Cubic BiAuF6 from first principles

BiAuF6 was modelled from SbAuF6 (Fm-3m) by replacing Sb by Bi.

The geometry is from r2SCAN (VASP, 520 eV cutoff) under symmetry constraints. Values from PBEsol (GPAW) and the machine-learned potential SevenNet-l3i5 follow a separate relaxation.

Computing times, on virtual CPUs of a shared AMD EPYC server
Method | k-points | One run
r2SCAN (VASP) | 8×8×8 | not given
r2SCAN (GPAW) | 8×8×8 | 4.4 min on 4 CPUs
PBEsol (GPAW) | 8×8×8 | 2.7 min on 2 CPUs
mTASK (VASP) | 8×8×8 | not given
HSE06 (VASP) | 5×5×5 | not given
SevenNet-l3i5 | n/a | under 1 s on 1 CPU
One run is the wall time to compute the 8-atom cell from scratch, at fixed geometry with those k-points, plus any analysis of its bands, orbitals and charges, which differs between methods.

A machine-learned potential finds that this structure, once disturbed, distorts and gains at least 57 meV per atom. The density of states is a broadened average over interpolated bands, and can be 20% or more from the value at the Fermi level itself.

The crystal is cubic (Fm-3m). Its primitive cell in JSON:
{"lattice_angstrom": [[0.0, 4.33, 4.33], [4.33, 0.0, 4.33], [4.33, 4.33, 0.0]], "species": ["F", "F", "F", "F", "F", "F", "Bi", "Au"], "fractional": [[0.7531, 0.2469, 0.2469], [0.2469, 0.7531, 0.7531], [0.2469, 0.7531, 0.2469], [0.7531, 0.2469, 0.7531], [0.2469, 0.2469, 0.7531], [0.7531, 0.7531, 0.2469], [0.5, 0.5, 0.5], [0.0, 0.0, 0.0]]}

At 0 K, SevenNet-l3i5 finds it unstable, with imaginary vibration at the zone centre (down to 39i cm⁻¹).

Property | r2SCAN | PBEsol | SevenNet-l3i5
Formation energy (eV/atom) | −1.724 | −1.570 | −1.662
Volume per atom (Å³) | 20.30 | 20.31 | 20.90
Density of states at E_F (states/eV per atom) | 0.45 | 0.43 | n/a

It has no band gap in r2SCAN, and the states at the Fermi level are mainly Au d and F p.